Relaxed structures: ScGe2SbS5

Biaxial strain was applied to ScGe2SbS5 in the (0001) plane. Positive strain is tensile. Indices refer to the conventional cell of the ordered crystal (P3m1). The atoms and the rest of the lattice relaxed, so that the only stress is the imposed one.

ScGe2SbS5 (P3m1), -2% biaxial strain in the (0001) plane, relaxed in rev-vdW-DF2 (VASP):
{"group": "P3m1", "cell": {"a": 3.732, "c": 15.522}, "sites": [["Ge", "1b", "1/3", "2/3", 0.8983], ["Ge", "1c", "2/3", "1/3", 0.1049], ["S", "1a", 0, 0, 0.007], ["S", "1b", "1/3", "2/3", 0.2147], ["S", "1b", "1/3", "2/3", 0.5778], ["S", "1c", "2/3", "1/3", 0.4013], ["S", "1c", "2/3", "1/3", 0.8016], ["Sb", "1a", 0, 0, 0.6742], ["Sc", "1a", 0, 0, 0.3202]]}

ScGe2SbS5 (P3m1), -1% biaxial strain in the (0001) plane, relaxed in rev-vdW-DF2 (VASP):
{"group": "P3m1", "cell": {"a": 3.77, "c": 15.415}, "sites": [["Ge", "1b", "1/3", "2/3", 0.8983], ["Ge", "1c", "2/3", "1/3", 0.1047], ["S", "1a", 0, 0, 0.0069], ["S", "1b", "1/3", "2/3", 0.2145], ["S", "1b", "1/3", "2/3", 0.5789], ["S", "1c", "2/3", "1/3", 0.4003], ["S", "1c", "2/3", "1/3", 0.8016], ["Sb", "1a", 0, 0, 0.6747], ["Sc", "1a", 0, 0, 0.3201]]}

ScGe2SbS5 (P3m1), +1% biaxial strain in the (0001) plane, relaxed in rev-vdW-DF2 (VASP):
{"group": "P3m1", "cell": {"a": 3.846, "c": 15.196}, "sites": [["Ge", "1b", "1/3", "2/3", 0.8985], ["Ge", "1c", "2/3", "1/3", 0.1045], ["S", "1a", 0, 0, 0.0068], ["S", "1b", "1/3", "2/3", 0.2141], ["S", "1b", "1/3", "2/3", 0.5806], ["S", "1c", "2/3", "1/3", 0.3984], ["S", "1c", "2/3", "1/3", 0.8015], ["Sb", "1a", 0, 0, 0.6754], ["Sc", "1a", 0, 0, 0.3202]]}

ScGe2SbS5 (P3m1), +2% biaxial strain in the (0001) plane, relaxed in rev-vdW-DF2 (VASP):
{"group": "P3m1", "cell": {"a": 3.884, "c": 15.078}, "sites": [["Ge", "1b", "1/3", "2/3", 0.8985], ["Ge", "1c", "2/3", "1/3", 0.1044], ["S", "1a", 0, 0, 0.0067], ["S", "1b", "1/3", "2/3", 0.214], ["S", "1b", "1/3", "2/3", 0.5813], ["S", "1c", "2/3", "1/3", 0.3976], ["S", "1c", "2/3", "1/3", 0.8015], ["Sb", "1a", 0, 0, 0.6756], ["Sc", "1a", 0, 0, 0.3204]]}

ScGe2SbS5 (P3m1), +2% biaxial strain in the (0001) plane, other dimensions held, relaxed in rev-vdW-DF2 (VASP):
{"group": "P3m1", "cell": {"a": 3.884, "c": 15.307}, "sites": [["Ge", "1b", "1/3", "2/3", 0.8996], ["Ge", "1c", "2/3", "1/3", 0.1038], ["S", "1a", 0, 0, 0.0065], ["S", "1b", "1/3", "2/3", 0.212], ["S", "1b", "1/3", "2/3", 0.585], ["S", "1c", "2/3", "1/3", 0.3939], ["S", "1c", "2/3", "1/3", 0.8029], ["Sb", "1a", 0, 0, 0.6784], ["Sc", "1a", 0, 0, 0.3179]]}
